Relaxed structures: Sb2Se2Te

In a sheet of strained Sb2Se2Te, one Te atom in 7 was replaced by Cl, Br or I. All runs used one cell of 35 atoms, in which the atoms relaxed at a fixed lattice.

A sheet of Sb2Se2Te, under +1.5% of biaxial strain in its plane, relaxed in PBE (VASP):
35
Lattice="10.5233 -3.6454 0 -2.1047 10.9361 0 0 0 19.9439" pbc="T T F"
Se 8.419 -2.43 6.531
Se 2.105 1.215 6.531
Se 6.314 1.215 6.531
Se 0 4.861 6.531
Se 4.209 4.861 6.531
Se 8.419 4.861 6.531
Se 2.105 8.506 6.531
Sb 6.314 -1.215 7.998
Sb 0 2.43 7.998
Sb 4.209 2.43 7.998
Sb 8.419 2.43 7.998
Sb 2.105 6.076 7.998
Sb 6.314 6.076 7.998
Sb 0 9.721 7.998
Se 0 0 9.846
Se 4.209 0 9.846
Se 8.419 0 9.846
Se 2.105 3.645 9.846
Se 6.314 3.645 9.846
Se 0 7.291 9.846
Se 4.209 7.291 9.846
Sb 8.419 -2.43 11.657
Sb 2.105 1.215 11.657
Sb 6.314 1.215 11.657
Sb 0 4.861 11.657
Sb 4.209 4.861 11.657
Sb 8.419 4.861 11.657
Sb 2.105 8.506 11.657
Te 6.314 -1.215 13.423
Te 0 2.43 13.423
Te 4.209 2.43 13.423
Te 8.419 2.43 13.423
Te 2.105 6.076 13.423
Te 6.314 6.076 13.423
Te 0 9.721 13.423

Cl substituting for Te in a sheet of Sb2Se2Te, under +1.5% of biaxial strain in its plane, 1 in 7, spin-polarized, relaxed in PBE (VASP):
35
Lattice="10.5233 -3.6454 0 -2.1047 10.9361 0 0 0 19.9439" pbc="T T F"
Se 8.373 -2.373 6.543
Se 2.077 1.147 6.543
Se 6.321 1.22 6.541
Se 0.072 4.871 6.543
Se 4.21 4.852 6.541
Se 8.411 4.864 6.541
Se 2.105 8.506 6.548
Sb 6.354 -1.198 7.946
Sb 2.099 6.032 7.946
Sb -0.035 9.748 7.946
Sb 0 2.43 8.035
Sb 8.39 2.428 8.035
Sb 4.222 2.456 8.035
Sb 6.33 6.052 8.035
Se 8.427 0.028 9.82
Se 2.124 3.624 9.82
Se 6.314 3.645 9.775
Se 8.39 7.285 9.82
Se 4.116 0.049 9.953
Se 0.004 7.186 9.953
Se 4.298 7.347 9.953
Sb 8.351 -2.473 11.568
Sb 2.176 1.179 11.568
Sb -0.004 4.94 11.568
Sb 6.324 1.208 11.72
Sb 4.198 4.855 11.72
Sb 8.419 4.873 11.72
Sb 2.105 8.506 11.734
Cl 0 2.43 13.144
Te 6.324 -1.202 13.432
Te 4.204 2.402 13.425
Te 8.446 2.44 13.425
Te 2.111 6.06 13.432
Te 6.292 6.094 13.425
Te -0.016 9.723 13.432

Br substituting for Te in a sheet of Sb2Se2Te, under +1.5% of biaxial strain in its plane, 1 in 7, spin-polarized, relaxed in PBE (VASP):
35
Lattice="10.5233 -3.6454 0 -2.1047 10.9361 0 0 0 19.9439" pbc="T T F"
Se 8.372 -2.374 6.538
Se 2.079 1.147 6.538
Se 6.32 1.221 6.536
Se 0.072 4.872 6.538
Se 4.212 4.852 6.536
Se 8.411 4.863 6.536
Se 2.105 8.506 6.544
Sb 6.355 -1.198 7.94
Sb 2.099 6.032 7.94
Sb -0.035 9.748 7.94
Sb 0 2.43 8.034
Sb 8.392 2.426 8.029
Sb 4.219 2.456 8.029
Sb 6.331 6.054 8.029
Se 8.432 0.025 9.816
Se 2.12 3.621 9.816
Se 6.314 3.645 9.772
Se 8.39 7.29 9.816
Se 4.125 0.049 9.942
Se 0 7.193 9.942
Se 4.294 7.34 9.942
Sb 8.339 -2.481 11.569
Sb 2.189 1.171 11.569
Sb -0.004 4.955 11.569
Sb 6.328 1.208 11.707
Sb 4.196 4.852 11.707
Sb 8.418 4.876 11.707
Sb 2.105 8.506 11.721
Te 6.318 -1.204 13.423
Br 0 2.43 13.357
Te 4.213 2.399 13.417
Te 8.444 2.449 13.417
Te 2.113 6.067 13.423
Te 6.285 6.088 13.417
Te -0.012 9.719 13.423

I substituting for Te in a sheet of Sb2Se2Te, under +1.5% of biaxial strain in its plane, 1 in 7, spin-polarized, relaxed in PBE (VASP):
35
Lattice="10.5233 -3.6454 0 -2.1047 10.9361 0 0 0 19.9439" pbc="T T F"
Se 8.371 -2.373 6.531
Se 2.079 1.145 6.531
Se 6.332 1.22 6.532
Se 4.205 4.843 6.532
Se 0.073 4.873 6.531
Se 8.405 4.873 6.532
Se 2.105 8.506 6.545
Sb 6.361 -1.202 7.93
Sb 2.092 6.029 7.93
Sb -0.034 9.755 7.93
Sb 0 2.43 8.028
Sb 8.385 2.42 8.023
Sb 4.217 2.465 8.023
Sb 6.34 6.052 8.023
Se 8.44 0.025 9.812
Se 2.116 3.614 9.812
Se 6.314 3.645 9.767
Se 8.386 7.297 9.812
Se 4.134 0.049 9.932
Se -0.004 7.201 9.932
Se 4.289 7.332 9.932
Sb 8.323 -2.493 11.564
Sb 2.207 1.163 11.564
Sb -0.006 4.975 11.564
Sb 6.328 1.205 11.693
Sb 4.194 4.853 11.693
Sb 8.42 4.878 11.693
Sb 2.105 8.506 11.708
Te 6.306 -1.205 13.414
Te 4.225 2.398 13.407
Te 8.439 2.46 13.407
Te 2.117 6.077 13.414
Te 6.278 6.079 13.407
Te -0.005 9.709 13.414
I 0 2.43 13.618
